Relaxed structures: Al2PAs

In Al2PAs, a fraction x of the Al atoms was replaced by Ga. Every composition used one cell of 8 atoms with 4 of these sites, and the atoms and the lattice relaxed.

Al3GaP2As2 (R3m), relaxed in PBE:
{"group": "R3m", "cell": {"a": 3.977, "c": 38.869}, "sites": [["Al", "3a", 0, 0, 0.2487], ["Al", "3a", 0, 0, 0.5013], ["Al", "3a", 0, 0, 0.7488], ["As", "3a", 0, 0, 0.4376], ["As", "3a", 0, 0, 0.9374], ["Ga", "3a", 0, 0, 0.0012], ["P", "3a", 0, 0, 0.1873], ["P", "3a", 0, 0, 0.6876]]}

AlGaPAs (R3m), relaxed in PBE:
{"group": "R3m", "cell": {"a": 3.979, "c": 19.438}, "sites": [["Al", "3a", 0, 0, 0.5023], ["As", "3a", 0, 0, 0.1253], ["Ga", "3a", 0, 0, 0.9976], ["P", "3a", 0, 0, 0.6248]]}

AlGa3P2As2 (R3m), relaxed in PBE:
{"group": "R3m", "cell": {"a": 3.98, "c": 38.888}, "sites": [["Al", "3a", 0, 0, 0.2512], ["As", "3a", 0, 0, 0.0625], ["As", "3a", 0, 0, 0.5627], ["Ga", "3a", 0, 0, 0.4988], ["Ga", "3a", 0, 0, 0.7513], ["Ga", "3a", 0, 0, 0.9987], ["P", "3a", 0, 0, 0.3124], ["P", "3a", 0, 0, 0.8126]]}
